Trigonal SnGe2Si2 from first principles

The starting structure is that of Ge (Fd-3m), with 1/5 of the Ge replaced by Sn and 2/5 of the Ge replaced by Si in one ordered arrangement.

Structure relaxed by PBE in our DFT code. Also run on that structure: the hybrid r2SCANh (VASP). Relaxed separately: the machine-learned potential PET-OMat-S and r2SCAN (our DFT code).

Computing times, on virtual CPUs of a shared Intel Xeon (Granite Rapids) server
Method | k-points | One run
PBE (our DFT code) | 7×7×2 | 2.6 min on 1 CPU
r2SCAN (our DFT code) | 7×7×2 | 65 s on 1 CPU
r2SCANh (VASP) | 4×4×1 | not given
PET-OMat-S | n/a | under 1 s on 1 CPU
One run is the wall time to compute the 10-atom cell from scratch, at fixed geometry with those k-points, plus any analysis of its bands, orbitals and charges, which differs between methods.

The crystal is trigonal, R3m (No. 160, hexagonal axes), with a = 4.122 Å, c = 50.433 Å. Its sites are Si 3a (0, 0, 0.6484), 3a (0, 0, 0.2029), 3a (0, 0, 0.7985), 3a (0, 0, 0.4020); Ge 3a (0, 0, 0.9965), 3a (0, 0, 0.6003), 3a (0, 0, 0.2509), 3a (0, 0, 0.4502); Sn 3a (0, 0, 0.8506), 3a (0, 0, 0.0498).

Property | Method and value
Band gap (eV) | PBE gives 0.00, r2SCANh gives 0.45, r2SCAN gives 0.16
Formation energy (eV/atom) | PBE gives 0.102, PET-OMat-S gives 0.098, r2SCAN gives 0.101
Volume per atom (Å³) | PBE gives 24.74, PET-OMat-S gives 24.72, r2SCAN gives 23.96
Bulk modulus (GPa) | PBE gives 61, PET-OMat-S gives 60
Highest TO phonon at Γ (cm⁻¹) | PBE gives 370, PET-OMat-S gives 373

It has no band gap in PBE.

At 0 K, PBE finds no imaginary vibration at the zone centre. In PBE it is unstable against its elements.